Nb6Si3S3Te2Se (P31m)

Nb6Si3S3Te2Se was modelled from Nb2CSTe (P3m1) by replacing C by Si, then replacing 33.3% of the Te by Se in an ordered pattern.

r2SCAN+D3(BJ): meta-GGA DFT (VASP), gave the structure
HSE06+D3(BJ): hybrid DFT (VASP), at the r2SCAN+D3(BJ) geometry
rev-vdW-DF2: plane-wave DFT (VASP), relaxed for itself
HSEsol: hybrid DFT (VASP), at the r2SCAN+D3(BJ) geometry

Computing times, on virtual CPUs of a shared Intel Xeon server
Method | k-points | One run
r2SCAN+D3(BJ) (VASP) | 6×6×4 | not given
r2SCAN+D3(BJ) (GPAW) | 6×6×4 | 2.6 min on 8 CPUs
rev-vdW-DF2 (VASP) | 6×6×4 | not given
r2SCAN (VASP) | 6×6×4 | not given
SCAN+rVV10 (VASP) | 6×6×4 | not given
HSE06+D3(BJ) (VASP) | 6×6×4 | not given
HSEsol (VASP) | 6×6×4 | not given
One run is the wall time to compute the 15-atom cell from scratch, at fixed geometry with those k-points, plus any analysis of its bands, orbitals and charges, which differs between methods. HSE06+D3(BJ) (VASP) takes its exact exchange from every second k-point along each axis. HSEsol (VASP) takes its exact exchange from every second k-point along each axis.

The formation energy's elemental references include the S8 molecule. HSE06+D3(BJ) tends to make a metal's bands too wide and its moments too large, so a GGA is often nearer to measurement. HSEsol tends to make a metal's bands too wide and its moments too large, so a GGA is often nearer to measurement. HSEsol is HSE06's screened hybrid on PBEsol in place of PBE. The density of states is a broadened average over interpolated bands, and can be 20% or more from the value at the Fermi level itself.

The crystal is trigonal (P31m). Its primitive cell in fractional coordinates:
a, b, c = 6.187, 6.187, 9.221 Å; α, β, γ = 90°, 90°, 120°
Si 0 0.6637 0.1217
Si 0.3363 0.3363 0.1217
Si 0.6637 0 0.1217
S 0.3327 0 0.8067
S 0.6673 0.6673 0.8067
S 0 0.3327 0.8067
Nb 0 0 0.9665
Nb 0.3333 0.6667 0.9648
Nb 0.6667 0.3333 0.9648
Nb 0.3266 0 0.2719
Nb 0.6734 0.6734 0.2719
Nb 0 0.3266 0.2719
Se 0 0 0.456
Te 0.3333 0.6667 0.4803
Te 0.6667 0.3333 0.4803

Property | r2SCAN+D3(BJ) | HSE06+D3(BJ) | rev-vdW-DF2 | HSEsol
Formation energy (eV/atom) | −0.662 | n/a | −0.603 | n/a
Volume per atom (Å³) | 20.38 | n/a | 20.44 | n/a
Density of states within 0.4 eV of E_F (states/eV per atom) | 0.37 | 0.28 | 0.42 | 0.28

It has no band gap in r2SCAN+D3(BJ), and the states at the Fermi level are mainly Nb d. It has none in HSE06+D3(BJ) or HSEsol either.